Relaxed structures: Ga2Se2Te

In Ga2Se2Te, one Se atom in 12 was replaced by S or Cl. All runs used one cell of 30 atoms, in which the atoms and the lattice relaxed.

S substituting for Se in Ga2Se2Te (I41md), 1 in 12, relaxed in r2SCAN (VASP):
30
Lattice="0 7.3241 -0.0326 7.3189 0 0 -3.6595 -3.5893 -16.1251" pbc="T T T"
Ga 3.659 -1.891 -16.106
Ga 3.659 2.128 -16.12
Te 0 0.041 -15.058
S 3.659 -1.621 -13.823
Se 3.659 1.905 -13.707
Ga -2.033 0.05 -13.477
Ga 2.033 0.05 -13.477
Te 0 3.648 -12.396
Se -1.824 -0.01 -11.065
Se 1.824 -0.01 -11.065
Ga 0 -1.656 -10.781
Ga 0 1.643 -10.789
Te 3.659 3.667 -9.687
Se 0 -1.834 -8.361
Se 0 1.848 -8.372
Ga -1.648 3.671 -8.091
Ga 1.648 3.671 -8.091
Te 3.659 0.021 -6.959
Se 1.839 3.688 -5.673
Se 5.48 3.688 -5.673
Ga 3.659 2.041 -5.373
Ga 3.659 5.339 -5.388
Te 0 0.035 -4.257
Se 3.659 1.862 -2.956
Se 3.659 5.543 -2.973
Ga 2.012 0.042 -2.661
Ga 5.307 0.042 -2.661
Te 0 3.702 -1.59
Se 1.818 0.046 -0.243
Se 5.501 0.046 -0.243

S substituting for Se in Ga2Se2Te (I41md), 1 in 12, relaxed in PBEsol (VASP):
30
Lattice="0 7.2463 -0.037 7.2441 0 0 -3.622 -3.5406 -15.9279" pbc="T T T"
Ga 3.622 -1.846 -15.922
Ga 3.622 2.125 -15.921
Te 0 0.067 -14.924
S 3.622 -1.599 -13.644
Se 3.622 1.939 -13.507
Ga -2.009 0.077 -13.316
Ga 2.009 0.077 -13.316
Te 0 3.586 -12.293
Se -1.834 -0.02 -10.906
Se 1.834 -0.02 -10.906
Ga 0 -1.655 -10.66
Ga 0 1.613 -10.649
Te 3.622 3.615 -9.619
Se 0 -1.788 -8.241
Se 0 1.796 -8.237
Ga -1.634 3.63 -7.998
Ga 1.634 3.63 -7.998
Te 3.622 0.025 -6.925
Se 1.791 3.654 -5.582
Se 5.453 3.654 -5.582
Ga 3.622 2.022 -5.313
Ga 3.622 5.29 -5.332
Te 0 0.038 -4.249
Se 3.622 1.874 -2.897
Se 3.622 5.457 -2.916
Ga 1.99 0.044 -2.628
Ga 5.255 0.044 -2.628
Te 0 3.678 -1.623
Se 1.829 0.057 -0.213
Se 5.415 0.057 -0.213

Cl substituting for Se in Ga2Se2Te (I41md), 1 in 12, relaxed in r2SCAN (VASP):
30
Lattice="0 7.355 -0.0208 7.3503 0 0 -3.6751 -3.6306 -16.2485" pbc="T T T"
Te 0 -0.22 -15.096
Cl 3.675 -1.584 -14.085
Se 3.675 2.036 -13.863
Ga -1.636 0.791 -13.37
Ga 1.636 0.791 -13.37
Te 0 3.032 -12.617
Ga 0 -1.842 -11.072
Se -1.902 -0.131 -11.134
Se 1.902 -0.131 -11.134
Ga 0 1.332 -10.602
Te 3.675 3.559 -9.696
Se 0 5.428 -8.547
Se 0 1.79 -8.253
Ga -1.643 3.658 -8.123
Ga 1.643 3.658 -8.123
Te 3.675 0.036 -7.001
Se 1.855 3.721 -5.708
Se 5.496 3.721 -5.708
Ga 3.675 2.068 -5.418
Ga 3.675 5.373 -5.432
Te 0 0.029 -4.298
Se 3.675 1.859 -2.997
Se 3.675 5.57 -3.012
Ga 2.026 0.037 -2.716
Ga 5.324 0.037 -2.716
Te 0 3.697 -1.618
Se 1.821 0.033 -0.294
Se 5.529 0.033 -0.294
Ga 0 5.73 -0.051
Ga 0 1.68 -0.029

Cl substituting for Se in Ga2Se2Te (I41md), 1 in 12, relaxed in PBEsol (VASP):
30
Lattice="0 7.2623 -0.0421 7.2679 0 0 -3.6339 -3.5372 -15.9776" pbc="T T T"
Te 0 -0.218 -14.964
Cl 3.634 -1.437 -13.811
Se 3.634 2.087 -13.596
Ga -1.635 0.744 -13.201
Ga 1.635 0.744 -13.201
Te 0 3.008 -12.447
Se -1.906 -0.167 -10.958
Se 1.906 -0.167 -10.958
Ga 0 -1.851 -10.91
Ga 0 1.298 -10.442
Te 3.634 3.431 -9.597
Se 0 5.387 -8.431
Se 0 1.726 -8.083
Ga -1.625 3.601 -8.008
Ga 1.625 3.601 -8.008
Te 3.634 0.087 -6.946
Se 1.8 3.721 -5.597
Se 5.468 3.721 -5.597
Ga 3.634 5.359 -5.37
Ga 3.634 2.087 -5.327
Te 0 0.082 -4.258
Se 3.634 1.92 -2.906
Se 3.634 5.517 -2.947
Ga 2.004 0.087 -2.653
Ga 5.264 0.087 -2.653
Te 0 3.693 -1.658
Se 1.834 0.082 -0.23
Se 5.434 0.082 -0.23
Ga 0 1.708 -0.037
Ga 0 5.696 -0.05
